Relaxed structures: Mg3CdO4

In strained Mg3CdO4, one Mg atom in 12 (site 2 of 2) was replaced by Al or Fe. All runs used one cell of 32 atoms, in which the atoms and the lattice normal to the strained plane relaxed.

Mg3CdO4 (P4/mmm), under -2% of biaxial strain in the (001) plane, relaxed in PBEsol (VASP):
{"group": "P4/mmm", "cell": {"a": 4.308, "c": 4.47}, "sites": [["Cd", "1d", 0.5, 0.5, 0.5], ["Mg", "1b", 0, 0, 0.5], ["Mg", "2f", 0, 0.5, 0], ["O", "1a", 0, 0, 0], ["O", "1c", 0.5, 0.5, 0], ["O", "2e", 0, 0.5, 0.5]]}

Al substituting for Mg (site 2 of 2) in Mg3CdO4 (P4/mmm), under -2% of biaxial strain in the (001) plane, 1 in 12, relaxed in PBEsol (VASP):
{"group": "I4mm", "cell": {"a": 8.615, "c": 9.238}, "sites": [["Al", "2a", 0, 0, 0.9752], ["Cd", "8c", 0.2474, 0.2474, 0.4877], ["Mg", "2a", 0, 0, 0.4986], ["Mg", "4b", 0, 0.5, 0.4947], ["Mg", "8d", 0, 0.2445, 0.2376], ["Mg", "8d", 0, 0.2541, 0.7442], ["O", "2a", 0, 0, 0.2718], ["O", "2a", 0, 0, 0.7686], ["O", "4b", 0, 0.5, 0.2607], ["O", "8c", 0.2472, 0.2472, 0.2447], ["O", "8d", 0, 0.2224, 0.0032], ["O", "8d", 0, 0.2567, 0.5198]]}

Fe substituting for Mg (site 2 of 2) in Mg3CdO4 (P4/mmm), under -2% of biaxial strain in the (001) plane, 1 in 12, spin-polarized, relaxed in PBEsol (VASP):
{"group": "I4/mmm", "cell": {"a": 8.615, "c": 8.96}, "sites": [["Cd", "8h", 0.2497, 0.2497, 0.5], ["Fe", "2a", 0, 0, 0], ["Mg", "2b", 0, 0, 0.5], ["Mg", "4c", 0, 0.5, 0], ["Mg", "16n", 0, 0.2494, 0.2502], ["O", "4d", 0, 0.5, 0.25], ["O", "4e", 0, 0, 0.2577], ["O", "8f", 0.25, 0.25, 0.25], ["O", "8i", 0, 0.2508, 0], ["O", "8j", 0, 0.2518, 0.5]]}
